Nb2CoIrNi8 (Pmn21)

Nb2CoIrNi8 was modelled from NbIrNi4 (F-43m) by making a 2 + 2 superlattice of Ir and Co (110) planes.

Method
Structure relaxed by r2SCAN in the program VASP. Relaxed separately: PBEsol (VASP) and the machine-learned potential PET-OMat-S.

Computing times, on virtual CPUs of a shared Intel Xeon server
Method | k-points | One run
r2SCAN (VASP) | 7×5×4 | 20 min on 16 CPUs
PBEsol (VASP) | 7×5×4 | 7.2 min on 16 CPUs
PET-OMat-S | n/a | under 1 s on 1 CPU
One run is the wall time to compute the 24-atom cell from scratch, at fixed geometry with those k-points, plus any analysis of its bands, orbitals and charges, which differs between methods.

r2SCAN tends to overstate a metal's moments. The spins were started parallel, and another order may lie lower.

Structure
data_Nb2CoIrNi8
_symmetry_space_group_name_H-M 'Pmn21'
_symmetry_Int_Tables_number 31
_cell_length_a 4.657
_cell_length_b 9.314
_cell_length_c 6.587
_cell_angle_alpha 90
_cell_angle_beta 90
_cell_angle_gamma 90
loop_
_atom_site_label
_atom_site_fract_x
_atom_site_fract_y
_atom_site_fract_z
Ni1 0.2505 0.1229 0.8768
Ni2 0.2476 0.3725 0.3746
Ni3 0 0.9985 0.6252
Ni4 0 0.4993 0.6242
Ni5 0 0.2486 0.6229
Ni6 0 0.7522 0.6248
Nb1 0 0.8735 0.002
Nb2 0 0.3769 0.9977
Co1 0 0.1248 0.2492
Ir1 0 0.6256 0.2513

Stability
At 0 K, PET-OMat-S finds no imaginary vibration in a supercell of 48 atoms.

Properties
Property | Method and value
Formation energy (eV/atom) | r2SCAN gives −0.227, PBEsol gives −0.221, PET-OMat-S gives −0.186
Spin moment per atom (μB) | r2SCAN gives 0.33, PBEsol gives 0.24
Volume per atom (Å³) | r2SCAN gives 11.90, PBEsol gives 11.69, PET-OMat-S gives 12.16
Bulk modulus (GPa) | PET-OMat-S gives 221

It has no band gap in r2SCAN, and the states at the Fermi level are mainly Ni d.